YV2Sn2 (I4/mmm)

YV2Sn2 was derived from YV2Ge2 (I4/mmm) by replacing Ge by Sn.

We optimised the atoms and lattice with plane-wave r2SCAN in our DFT code, keeping the symmetry. We then ran RPA@r2SCAN (VASP) on the result. For comparison we relaxed it with the hybrid HSE06 (our DFT code) and PBEsol (our DFT code).

Computing times, on virtual CPUs of a shared AMD EPYC server
Method | k-points | One run
r2SCAN (our DFT code) | 9×9×9 | 32 s on 1 CPU
r2SCAN (VASP) | 9×9×9 | not given
PBEsol (our DFT code) | 9×9×9 | 32 s on 1 CPU
LAK (VASP) | 9×9×9 | not given
OFR2 (VASP) | 9×9×9 | not given
HSE06 (our DFT code) | 7×7×7 | 62 s on 4 CPUs
RPA@r2SCAN (VASP) | n/a | not given
PBEsol+DMFT (w2dynamics) | 10×10×10 | not given
One run is the wall time to compute the 5-atom cell from scratch, at fixed geometry with those k-points, plus any analysis of its bands, orbitals and charges, which differs between methods. The RPA's time for a cell covers about twenty starts of its program, on the primitive cell and several k-meshes, which count as one run. DMFT's k-points and times are for primitive cells, which can have fewer atoms, and one run covers its bands and all the iterations of its loop.

The RPA's numerical error is about 5 meV per atom in a crystal with a clear gap and 15 in one without, or at times three times that, so it doesn't resolve smaller differences. HSE06 tends to make a metal's bands too wide and its moments too large, so a GGA is often nearer to measurement. The density of states is a broadened average over interpolated bands, and can be 20% or more from the value at the Fermi level itself.

The crystal is tetragonal (I4/mmm). Its primitive cell in POSCAR format:
YV2Sn2
1.0
0 -4.0423 0
-4.0423 0 0
2.0211 -2.0211 -6.3636
V Sn Y
2 2 1
Direct
0.75 0.75 0.5
0.25 0.25 0.5
0.3886 0.6114 0.2228
0.6114 0.3886 0.7772
0 0 0

At 0 K, r2SCAN finds no imaginary vibration at the zone centre, though PBEsol finds it unstable against strain.

Property | r2SCAN | HSE06 | PBEsol | RPA@r2SCAN
Formation energy (eV/atom) | −0.217 | −0.255 | −0.209 | −0.297
Volume per atom (Å³) | 20.80 | 20.46 | 20.17 | n/a
Density of states at E_F (states/eV per atom) | 0.43 | 0.32 | 0.51 | n/a
Highest phonon at Γ (cm⁻¹) | 263 | 285 | 271 | n/a

It has no band gap in r2SCAN, and the states at the Fermi level are mainly V d. It has none in HSE06 either. Dynamical mean-field theory (PBEsol+DMFT in w2dynamics; U = 4.9 eV and J = 0.64 eV on V d) describes the paramagnet at 600 K. Such results depend on U and J. The paramagnet is a Fermi liquid. It has a mass enhancement of 1.4 and no large unscreened d moment.